Relaxed structures from a DFT study of interstitial N in TeO2 (P41212)

They can include metastable forms and reference structures, such as a clean host or a free molecule. Learned potentials proposed many of the starting structures, and made any amorphous part.

A periodic cell (1 N, 32 O and 16 Te atoms, charge +1, net moment 2 μB), relaxed in DD-RSH-CAM:
49
Lattice="-9.6885 0 0 0 -9.6885 0 -4.8443 -4.8443 7.7035" pbc="T T T"
Te -4.668 -9.521 0.013
Te -9.473 -4.66 0.008
Te -4.669 -4.636 0
O -8.009 -1.169 0.498
O -7.837 -5.861 0.593
O -3.131 -5.92 0.558
O -3.074 -1.075 0.576
N -8.985 -8.426 1.173
O -4.151 -3.496 1.343
O -4.204 -8.341 1.366
O -9.025 -3.525 1.397
Te -2.657 -7.045 1.938
Te -7.461 -2.256 1.902
Te -2.591 -2.245 1.928
O -9.804 -8.144 2.007
Te -7.152 -6.831 2.002
O -10.963 -10.473 2.532
O -6.147 -10.393 2.455
O -10.935 -5.576 2.463
O -5.959 -5.399 2.453
O -8.527 -11.459 3.332
O -3.721 -11.443 3.314
O -8.345 -6.417 3.337
O -3.721 -6.506 3.354
Te -5.015 -9.91 3.833
Te -9.856 -5.006 3.849
Te -9.879 -9.95 3.925
Te -4.879 -4.884 3.924
O -6.558 -3.714 4.327
O -11.416 -8.651 4.413
O -6.532 -8.505 4.375
O -11.434 -3.751 4.389
O -5.56 -11 5.225
O -10.321 -6.208 5.17
O -10.401 -11.086 5.299
O -5.46 -5.971 5.306
Te -7.099 -12.335 5.736
Te -11.894 -7.463 5.747
Te -11.932 -12.327 5.776
Te -7.135 -7.517 5.798
O -13.278 -4.32 6.165
O -13.219 -8.954 6.333
O -8.379 -8.996 6.295
O -8.449 -4.138 6.294
O -5.97 -13.016 7.045
O -10.775 -7.961 7.132
O -5.967 -8.01 7.149
O -10.906 -12.905 7.191
Te -4.773 -4.96 7.394

A periodic cell (32 O and 16 Te atoms), relaxed in DD-RSH-CAM:
48
Lattice="-9.6885 0 0 0 -9.6885 0 -4.8443 -4.8443 7.7035" pbc="T T T"
O -7.979 -5.984 0.529
O -3.135 -5.983 0.532
O -7.979 -1.139 0.532
O -3.13 -1.136 0.532
O -8.98 -8.401 1.372
O -4.136 -8.403 1.379
O -8.982 -3.561 1.384
O -4.138 -3.555 1.377
Te -7.462 -7.087 1.921
Te -2.615 -7.081 1.926
Te -7.464 -2.235 1.93
Te -2.616 -2.241 1.924
O -11.02 -10.368 2.482
O -6.175 -10.366 2.479
O -11.024 -5.519 2.478
O -6.177 -5.524 2.482
O -8.599 -11.418 3.296
O -3.754 -11.422 3.291
O -8.596 -6.582 3.288
O -3.757 -6.576 3.293
Te -9.883 -9.861 3.845
Te -5.033 -9.864 3.842
Te -9.879 -5.022 3.839
Te -5.042 -5.017 3.845
O -11.419 -8.543 4.393
O -6.568 -8.537 4.39
O -11.408 -3.695 4.391
O -6.579 -3.691 4.384
O -10.388 -10.959 5.242
O -5.542 -10.963 5.237
O -10.385 -6.124 5.234
O -5.544 -6.108 5.242
Te -11.928 -12.286 5.781
Te -7.089 -12.283 5.779
Te -11.931 -7.437 5.782
Te -7.085 -7.437 5.779
O -13.228 -8.974 6.323
O -8.385 -8.978 6.316
O -13.223 -4.14 6.317
O -8.385 -4.135 6.319
O -5.962 -12.812 7.149
O -10.808 -12.808 7.157
O -10.809 -7.962 7.156
O -5.966 -7.96 7.155
Te -14.351 -14.35 7.685
Te -9.505 -14.35 7.693
Te -14.349 -9.504 7.695
Te -9.506 -9.498 7.692

A periodic cell (1 N, 32 O and 16 Te atoms, charge +2, net moment 1 μB), relaxed in HSE06:
49
Lattice="-9.6885 0 0 0 -9.6885 0 -4.8443 -4.8443 7.7035" pbc="T T T"
Te -4.665 -9.461 0.028
Te -4.552 -4.769 0.019
O -7.735 -1.228 0.208
O -8.03 -6.003 0.47
O -3.031 -5.955 0.501
O -3.13 -1.102 0.532
O -8.865 -3.577 1.233
O -8.911 -8.474 1.41
O -4.152 -8.333 1.429
O -4.172 -3.535 1.365
Te -7.23 -2.596 1.362
Te -7.451 -7.062 1.926
Te -2.587 -7.092 1.966
Te -2.618 -2.191 1.976
O -11.045 -10.278 2.488
O -10.962 -5.482 2.475
O -6.185 -5.439 2.467
O -8.317 -11.353 2.864
O -6.347 -10.465 2.947
O -8.588 -6.601 3.345
O -3.714 -6.527 3.332
O -3.794 -11.399 3.352
N -7.449 -10.717 3.667
Te -10.041 -9.62 3.918
Te -9.863 -4.987 3.89
Te -5.049 -4.911 3.867
Te -4.863 -9.72 4.179
O -11.549 -8.462 4.378
O -11.407 -3.698 4.412
O -6.577 -3.619 4.394
O -6.397 -8.435 4.521
O -10.343 -10.915 5.212
O -10.424 -6.132 5.318
O -5.524 -5.992 5.335
O -5.427 -10.91 5.519
Te -12.062 -7.207 5.744
Te -11.946 -12.245 5.798
Te -7.097 -12.247 5.828
Te -7.074 -7.331 5.868
O -13.499 -9.009 6.129
O -8.458 -8.906 6.279
O -13.277 -4.081 6.271
O -8.433 -4.138 6.285
O -10.822 -12.746 7.206
O -11.147 -8.052 7.165
O -6.007 -12.863 7.26
O -6.039 -7.925 7.307
Te -14.479 -9.606 7.629
Te -14.379 -14.336 7.679

A periodic cell (1 N, 32 O and 16 Te atoms, charge -3), relaxed in r2SCAN:
49
Lattice="-9.6885 0 0 0 -9.6885 0 -4.8443 -4.8443 7.7035" pbc="T T T"
O -2.798 -5.978 0.093
O -2.961 -1.139 0.383
O -7.825 -5.951 0.534
O -8.016 -1.24 0.526
O -9 -8.447 1.245
O -3.947 -3.487 1.198
O -4.183 -8.641 1.383
O -9.065 -3.664 1.415
N -4.561 -6.007 1.836
Te -2.858 -6.95 1.942
Te -2.511 -2.254 1.859
Te -7.476 -7.113 1.985
Te -7.442 -2.331 1.959
O -1.544 -5.357 2.434
O -6.196 -10.382 2.46
O -11.061 -10.214 2.461
O -9.021 -6.775 3.073
O -3.751 -11.459 3.204
O -6.776 -5.666 3.173
O -8.664 -11.457 3.253
Te -4.928 -5.321 3.738
Te -9.899 -5.034 3.741
Te -4.962 -9.81 3.761
Te -9.898 -9.752 3.864
O -3.557 -6.821 3.869
O -6.557 -3.402 4.185
O -6.502 -8.423 4.252
O -11.439 -3.64 4.321
O -11.4 -8.552 4.483
O -10.379 -10.984 5.211
O -10.402 -6.056 5.229
O -5.489 -10.809 5.269
O -5.466 -6.15 5.452
Te -7.116 -12.167 5.668
Te -11.956 -12.29 5.783
Te -7.102 -7.418 5.752
Te -11.974 -7.385 5.892
O -8.356 -8.956 6.102
O -8.386 -4.152 6.21
O -13.278 -9.022 6.296
O -13.155 -4.25 6.255
O -5.917 -12.84 6.974
O -10.782 -12.848 7.139
O -6.041 -8.07 7.205
O -10.819 -7.918 7.238
Te -14.413 -14.42 7.588
Te -9.491 -4.798 7.584
Te -9.309 -9.721 7.701
Te -14.4 -9.614 7.673

A periodic cell (1 N, 32 O and 16 Te atoms, charge +2, net moment 1 μB), relaxed in DD-RSH-CAM:
49
Lattice="-9.6885 0 0 0 -9.6885 0 -4.8443 -4.8443 7.7035" pbc="T T T"
Te -4.643 -9.442 0.03
Te -4.517 -4.747 0.035
O -7.735 -1.188 0.225
O -8.034 -5.971 0.5
O -3.038 -5.923 0.53
O -3.142 -1.069 0.574
O -8.84 -3.534 1.19
O -4.156 -3.504 1.347
Te -7.222 -2.56 1.328
O -8.898 -8.444 1.385
O -4.131 -8.286 1.38
Te -7.476 -7.037 1.926
Te -2.605 -7.069 1.966
Te -2.638 -2.171 1.978
O -11.068 -10.285 2.522
O -11.002 -5.48 2.508
O -6.218 -5.441 2.506
O -8.288 -11.346 2.845
O -6.347 -10.461 2.959
O -3.809 -11.402 3.334
O -8.628 -6.594 3.308
O -3.737 -6.53 3.303
N -7.455 -10.754 3.657
Te -10.068 -9.641 3.926
Te -9.894 -5.011 3.893
Te -5.074 -4.934 3.873
Te -4.9 -9.767 4.164
O -11.543 -8.482 4.402
O -11.393 -3.715 4.436
O -6.554 -3.649 4.433
O -6.404 -8.484 4.553
O -10.363 -10.929 5.195
O -10.461 -6.165 5.28
O -5.532 -6.035 5.303
O -5.426 -10.944 5.491
Te -12.07 -7.231 5.723
Te -11.931 -12.27 5.798
Te -7.061 -12.278 5.844
Te -7.045 -7.355 5.864
O -13.498 -9.017 6.134
O -8.445 -8.886 6.311
O -13.26 -4.065 6.29
O -8.399 -4.124 6.317
O -5.977 -12.887 7.243
O -10.805 -12.771 7.175
O -11.183 -8.025 7.162
O -6.02 -7.933 7.288
Te -14.446 -9.572 7.63
Te -14.338 -14.322 7.685

A periodic cell (1 N, 32 O and 16 Te atoms, charge +2, atomic moments summing to 0.8 μB), relaxed in r2SCAN:
49
Lattice="-9.6885 0 0 0 -9.6885 0 -4.8443 -4.8443 7.7035" pbc="T T T"
Te -4.654 -9.518 0
Te -4.682 -4.694 0.046
Te -9.467 -4.662 0.052
O -3.06 -6 0.546
O -3.018 -1.091 0.532
O -7.849 -5.914 0.551
O -8.948 -8.624 0.937
O -8.043 -0.918 1.019
O -4.177 -8.371 1.426
O -4.108 -3.553 1.415
O -8.972 -3.468 1.428
N -8.292 -9.505 1.747
Te -2.476 -2.236 1.939
Te -2.546 -7.109 1.967
Te -7.184 -6.921 1.993
Te -7.268 -2.425 2.245
O -10.88 -10.371 2.457
O -10.96 -5.534 2.482
O -6.036 -5.392 2.454
O -5.999 -10.549 2.583
O -8.496 -6.621 3.289
O -3.571 -11.44 3.413
O -3.706 -6.55 3.401
O -8.468 -11.526 3.599
Te -4.763 -4.875 3.827
Te -4.893 -9.857 3.941
Te -9.804 -9.844 3.892
Te -9.812 -4.994 3.874
O -6.587 -3.454 4.204
O -6.516 -8.5 4.339
O -11.369 -3.677 4.348
O -11.414 -8.512 4.362
O -5.63 -5.823 5.23
O -10.419 -10.952 5.331
O -10.304 -6.135 5.282
O -5.489 -10.911 5.38
Te -7.201 -12.142 5.707
Te -11.928 -12.247 5.761
Te -7.212 -7.543 5.789
Te -11.903 -7.42 5.809
O -13.348 -4.381 5.984
O -8.425 -4.094 6.241
O -8.373 -9.099 6.282
O -13.211 -8.996 6.303
O -6.008 -12.923 7.015
O -5.969 -7.939 7.143
Te -5.044 -4.893 7.148
O -10.904 -12.885 7.202
O -10.762 -7.952 7.21
